Relaxed structures: Ni2Cu3Al5

Shear strain was applied to Ni2Cu3Al5 between [001] and [100]. The strain is the decrease of the right angle between them, in hundredths of a radian. Only the atoms relaxed in the strained cells.

Ni2Cu3Al5 (P4/mmm), +1.5% shear strain between [001] and [100], relaxed in PBE (GPAW):
{"group": "P2/m", "cell": {"a": 2.941, "b": 2.941, "c": 14.848, "beta": 90.86}, "sites": [["Al", "1a", 0, 0, 0], ["Al", "2m", 0.0005, 0, 0.3963], ["Al", "2m", 0.0014, 0, 0.7926], ["Cu", "1h", 0.5, 0.5, 0.5], ["Cu", "2n", 0.4993, 0.5, 0.1029], ["Ni", "2n", 0.4998, 0.5, 0.3009]]}

Ni2Cu3Al5 (P4/mmm), +3% shear strain between [001] and [100], relaxed in PBE (GPAW):
{"group": "P2/m", "cell": {"a": 2.941, "b": 2.941, "c": 14.849, "beta": 91.72}, "sites": [["Al", "1a", 0, 0, 0], ["Al", "2m", 0.0009, 0, 0.3963], ["Al", "2m", 0.0029, 0, 0.7926], ["Cu", "1h", 0.5, 0.5, 0.5], ["Cu", "2n", 0.4986, 0.5, 0.1029], ["Ni", "2n", 0.4995, 0.5, 0.3009]]}

Ni2Cu3Al5 (P4/mmm), +4.5% shear strain between [001] and [100], relaxed in PBE (GPAW):
{"group": "P2/m", "cell": {"a": 2.942, "b": 2.941, "c": 14.851, "beta": 92.58}, "sites": [["Al", "1a", 0, 0, 0], ["Al", "2m", 0.0013, 0, 0.3963], ["Al", "2m", 0.0043, 0, 0.7925], ["Cu", "1h", 0.5, 0.5, 0.5], ["Cu", "2n", 0.4979, 0.5, 0.1029], ["Ni", "2n", 0.4992, 0.5, 0.3009]]}
